Relaxed structures: La2YAl3O9

A uniaxial stress strained La2YAl3O9 along [11-20]. Positive strain is tensile. Indices refer to the conventional cell of the ordered crystal (P-3m1). On the cubic axes of the simpler crystal in which Y and La aren't told apart, [11-20] is of the type <110>. The atoms and the rest of the lattice relaxed, so that the only stress is the imposed one.

La2YAl3O9 (P-3m1), unstable to distortion according to a learned potential, relaxed in r2SCAN:
{"group": "P-3m1", "cell": {"a": 5.31, "c": 6.496}, "sites": [["Al", "1a", 0, 0, 0], ["Al", "2d", "1/3", "2/3", 0.666], ["La", "2d", "1/3", "2/3", 0.1706], ["O", "3f", 0, 0.5, 0.5], ["O", "6i", 0.1647, 0.3293, 0.8286], ["Y", "1b", 0, 0, 0.5]]}

La2YAl3O9 (P-3m1), unstable to distortion according to a learned potential, relaxed in r2SCAN+D3(BJ)-ATM:
{"group": "P-3m1", "cell": {"a": 5.299, "c": 6.481}, "sites": [["Al", "1a", 0, 0, 0], ["Al", "2d", "1/3", "2/3", 0.666], ["La", "2d", "1/3", "2/3", 0.1705], ["O", "3f", 0, 0.5, 0.5], ["O", "6i", 0.1647, 0.3293, 0.8286], ["Y", "1b", 0, 0, 0.5]]}

La2YAl3O9 (P-3m1), -0.8% uniaxial strain along [11-20], relaxed in r2SCAN:
{"group": "C2/m", "cell": {"a": 9.217, "b": 5.268, "c": 6.505, "beta": 90.09}, "sites": [["Al", "2a", 0, 0, 0], ["Al", "4i", 0.1666, 0.5, 0.334], ["La", "4i", 0.1666, 0.5, 0.8294], ["O", "2d", 0, 0.5, 0.5], ["O", "4f", 0.25, 0.25, 0.5], ["O", "4i", 0.1647, 0, 0.8287], ["O", "8j", 0.0823, 0.2471, 0.1714], ["Y", "2c", 0, 0, 0.5]]}

La2YAl3O9 (P-3m1), -0.8% uniaxial strain along [11-20], relaxed in PBE:
{"group": "C2/m", "cell": {"a": 9.283, "b": 5.306, "c": 6.553, "beta": 90.09}, "sites": [["Al", "2a", 0, 0, 0], ["Al", "4i", 0.1666, 0.5, 0.3337], ["La", "4i", 0.1666, 0.5, 0.8288], ["O", "2d", 0, 0.5, 0.5], ["O", "4f", 0.25, 0.25, 0.5], ["O", "4i", 0.1648, 0, 0.8288], ["O", "8j", 0.0823, 0.2471, 0.1713], ["Y", "2c", 0, 0, 0.5]]}

La2YAl3O9 (P-3m1), -0.8% uniaxial strain along [11-20], relaxed in r2SCAN+D3(BJ)-ATM:
{"group": "C2/m", "cell": {"a": 9.197, "b": 5.257, "c": 6.491, "beta": 90.09}, "sites": [["Al", "2a", 0, 0, 0], ["Al", "4i", 0.1666, 0.5, 0.3341], ["La", "4i", 0.1666, 0.5, 0.8295], ["O", "2d", 0, 0.5, 0.5], ["O", "4f", 0.25, 0.25, 0.5], ["O", "4i", 0.1647, 0, 0.8287], ["O", "8j", 0.0823, 0.2471, 0.1714], ["Y", "2c", 0, 0, 0.5]]}

La2YAl3O9 (P-3m1), +0.8% uniaxial strain along [11-20], relaxed in r2SCAN:
{"group": "C2/m", "cell": {"a": 9.18, "b": 5.353, "c": 6.487, "beta": 90.1}, "sites": [["Al", "2a", 0, 0, 0], ["Al", "4i", 0.1667, 0.5, 0.666], ["La", "4i", 0.1667, 0.5, 0.1706], ["O", "2d", 0, 0.5, 0.5], ["O", "4f", 0.25, 0.25, 0.5], ["O", "4i", 0.1646, 0, 0.1714], ["O", "8j", 0.0824, 0.2469, 0.8286], ["Y", "2c", 0, 0, 0.5]]}

La2YAl3O9 (P-3m1), +0.8% uniaxial strain along [11-20], relaxed in PBE:
{"group": "C2/m", "cell": {"a": 9.246, "b": 5.392, "c": 6.534, "beta": 90.09}, "sites": [["Al", "2a", 0, 0, 0], ["Al", "4i", 0.1667, 0.5, 0.6664], ["La", "4i", 0.1667, 0.5, 0.1713], ["O", "2d", 0, 0.5, 0.5], ["O", "4f", 0.25, 0.25, 0.5], ["O", "4i", 0.1646, 0, 0.1714], ["O", "8j", 0.0824, 0.247, 0.8287], ["Y", "2c", 0, 0, 0.5]]}

La2YAl3O9 (P-3m1), +0.8% uniaxial strain along [11-20], relaxed in r2SCAN+D3(BJ)-ATM:
{"group": "C2/m", "cell": {"a": 9.16, "b": 5.341, "c": 6.472, "beta": 90.09}, "sites": [["Al", "2a", 0, 0, 0], ["Al", "4i", 0.1667, 0.5, 0.666], ["La", "4i", 0.1667, 0.5, 0.1705], ["O", "2d", 0, 0.5, 0.5], ["O", "4f", 0.25, 0.25, 0.5], ["O", "4i", 0.1646, 0, 0.1715], ["O", "8j", 0.0824, 0.2469, 0.8286], ["Y", "2c", 0, 0, 0.5]]}

La2YAl3O9 (P-3m1), +1.6% uniaxial strain along [11-20], relaxed in r2SCAN:
{"group": "C2/m", "cell": {"a": 9.162, "b": 5.395, "c": 6.478, "beta": 90.19}, "sites": [["Al", "2a", 0, 0, 0], ["Al", "4i", 0.1668, 0.5, 0.666], ["La", "4i", 0.1668, 0.5, 0.1707], ["O", "2d", 0, 0.5, 0.5], ["O", "4f", 0.25, 0.25, 0.5], ["O", "4i", 0.1646, 0, 0.1715], ["O", "8j", 0.0824, 0.2468, 0.8286], ["Y", "2c", 0, 0, 0.5]]}

La2YAl3O9 (P-3m1), +1.6% uniaxial strain along [11-20], relaxed in PBE:
{"group": "C2/m", "cell": {"a": 9.228, "b": 5.434, "c": 6.525, "beta": 90.19}, "sites": [["Al", "2a", 0, 0, 0], ["Al", "4i", 0.1668, 0.5, 0.6664], ["La", "4i", 0.1668, 0.5, 0.1713], ["O", "2d", 0, 0.5, 0.5], ["O", "4f", 0.25, 0.25, 0.5], ["O", "4i", 0.1645, 0, 0.1716], ["O", "8j", 0.0825, 0.2469, 0.8287], ["Y", "2c", 0, 0, 0.5]]}

La2YAl3O9 (P-3m1), +1.6% uniaxial strain along [11-20], relaxed in r2SCAN+D3(BJ)-ATM:
{"group": "C2/m", "cell": {"a": 9.143, "b": 5.384, "c": 6.464, "beta": 90.18}, "sites": [["Al", "2a", 0, 0, 0], ["Al", "4i", 0.1668, 0.5, 0.666], ["La", "4i", 0.1668, 0.5, 0.1705], ["O", "2d", 0, 0.5, 0.5], ["O", "4f", 0.25, 0.25, 0.5], ["O", "4i", 0.1646, 0, 0.1715], ["O", "8j", 0.0824, 0.2468, 0.8286], ["Y", "2c", 0, 0, 0.5]]}

La2YAl3O9 (P-3m1), +1.6% uniaxial strain along [11-20], other dimensions held, relaxed in r2SCAN:
{"group": "C2/m", "cell": {"a": 9.198, "b": 5.395, "c": 6.496, "beta": 90.0}, "sites": [["Al", "2a", 0, 0, 0], ["Al", "4i", 0.1669, 0.5, 0.3339], ["La", "4i", 0.1667, 0.5, 0.8292], ["O", "2d", 0, 0.5, 0.5], ["O", "4f", 0.25, 0.25, 0.5], ["O", "4i", 0.1641, 0, 0.8278], ["O", "8j", 0.0828, 0.247, 0.171], ["Y", "2c", 0, 0, 0.5]]}

La2YAl3O9 (P-3m1), +1.6% uniaxial strain along [11-20], other dimensions held, relaxed in PBE:
{"group": "C2/m", "cell": {"a": 9.264, "b": 5.434, "c": 6.543, "beta": 90.0}, "sites": [["Al", "2a", 0, 0, 0], ["Al", "4i", 0.1673, 0.5, 0.3335], ["La", "4i", 0.1667, 0.5, 0.8284], ["O", "2d", 0, 0.5, 0.5], ["O", "4f", 0.25, 0.25, 0.5], ["O", "4i", 0.1631, 0, 0.8264], ["O", "8j", 0.0836, 0.2472, 0.1703], ["Y", "2c", 0, 0, 0.5]]}

La2YAl3O9 (P-3m1), +1.6% uniaxial strain along [11-20], other dimensions held, relaxed in r2SCAN+D3(BJ)-ATM:
{"group": "C2/m", "cell": {"a": 9.178, "b": 5.384, "c": 6.481, "beta": 90.0}, "sites": [["Al", "2a", 0, 0, 0], ["Al", "4i", 0.1669, 0.5, 0.334], ["La", "4i", 0.1667, 0.5, 0.8294], ["O", "2d", 0, 0.5, 0.5], ["O", "4f", 0.25, 0.25, 0.5], ["O", "4i", 0.1642, 0, 0.8279], ["O", "8j", 0.0827, 0.247, 0.1711], ["Y", "2c", 0, 0, 0.5]]}
